Trigonal Ag6CuVF12 from first principles

The starting structure is that of Li3CuF6 (R-3), with the Cu on one of its sites replaced by V, and Li replaced by Ag.

VASP relaxed the atoms and the lattice in PBE+U, with PBE PAW potentials (F, V_pv, Cu, Ag), a 520 eV cutoff, Gaussian smearing of 0.05 eV, U = 3.25 eV on V d and 4×4×4 k-points along the computed cell's own vectors. r2SCAN was run once at that geometry, with no U, from the same starting spins. The spins are collinear and spin–orbit coupling is left out, so no moment has an orbital part. An atom's moment is the part within a sphere round it, so the atoms' moments needn't add up to the cell's. In a test, such moments on V to Ni lay typically 0.2 to 0.4 μB from measured ordered moments. In a test, a search of spin orders like the one below ended with antiparallel spins for three in four known antiferromagnets, and with parallel ones for seven in eight ferromagnets.

Computing times, on virtual CPUs of a shared Intel Xeon server
Method | k-points | Work | Runs | Total CPU time
PBE+U (VASP) | 4×4×4 | 1 cell of 20 atoms, relaxed | 29 | 21 h
r2SCAN (VASP) | 4×4×4 | 1 cell of 20 atoms, fixed geometry | 1 | 1.7 h
A total includes any relaxation, mostly from another method's geometry, and further runs for band edges, spin states, other properties or references, whose cells and meshes can differ.

A machine-learned potential finds that the relaxed structure, once disturbed, distorts and gains about 8 meV per atom or more. In a metal, r2SCAN tends to overstate moments. The PBE+U formation energy is against the pure elements, each relaxed by the same method but with no U on V. It includes the fitted corrections of Wang et al. (2021) that the Materials Project uses: −0.462 eV for each F and −1.700 eV for each V. In a test on known compounds, such values lay typically 0.05 eV per atom from measured enthalpies, and over 0.18 in one case of ten. It doesn't show whether the crystal is stable against other compounds.

The crystal is trigonal (R-3). Its 20-atom cell in POSCAR format:
Ag6CuVF12
1.0
4.9313 2.8471 3.7356
-4.9313 2.8471 3.7356
0 -5.6941 3.7356
F V Cu Ag
12 1 1 6
Direct
0.0676 0.7263 0.9152
0.0848 0.9324 0.2737
0.2197 0.4321 0.5341
0.2737 0.0848 0.9324
0.4321 0.5341 0.2197
0.4659 0.7803 0.5679
0.5341 0.2197 0.4321
0.5679 0.4659 0.7803
0.7263 0.9152 0.0676
0.7803 0.5679 0.4659
0.9152 0.0676 0.7263
0.9324 0.2737 0.0848
0.5 0.5 0.5
0 0 0
0.0498 0.5727 0.2409
0.2409 0.0498 0.5727
0.4273 0.7591 0.9502
0.5727 0.2409 0.0498
0.7591 0.9502 0.4273
0.9502 0.4273 0.7591

Spin moments in μB, in the same order of atoms:
PBE+U: −0.09 −0.09 −0.01 −0.09 −0.01 −0.01 −0.01 −0.01 −0.09 −0.01 −0.09 −0.09 1.80 −0.85 −0.07 −0.07 −0.07 −0.07 −0.07 −0.07
r2SCAN: −0.08 −0.08 −0.01 −0.08 −0.01 −0.01 −0.01 −0.01 −0.08 −0.01 −0.08 −0.08 1.60 −0.90 −0.05 −0.05 −0.05 −0.05 −0.05 −0.05

Property | Method and value
Net spin moment of the 20-atom cell | PBE+U gives 0.00 μB, r2SCAN gives 0.01 μB
Formation energy | PBE+U gives −1.754 eV/atom
Volume | PBE+U gives 15.73 Å³ per atom

In PBE+U the state given has antiparallel spins that cancel, and no gap or one of under 0.1 eV. Its spins started with sizes of 3 μB on V and 1 μB on Cu. The crystal was first relaxed from a start with parallel spins, and one other pattern of signs was then tried at that geometry. That lay 22 meV per atom of Cu or V below the first state, so it was relaxed in its turn and is the one given. The first had parallel spins, with a net moment of 3.75 μB for this cell. An order that wasn't tried may lie lower. The relaxation kept the symmetry of the atoms and their starting spins. Any distortions of under 0.02 Å were then averaged out.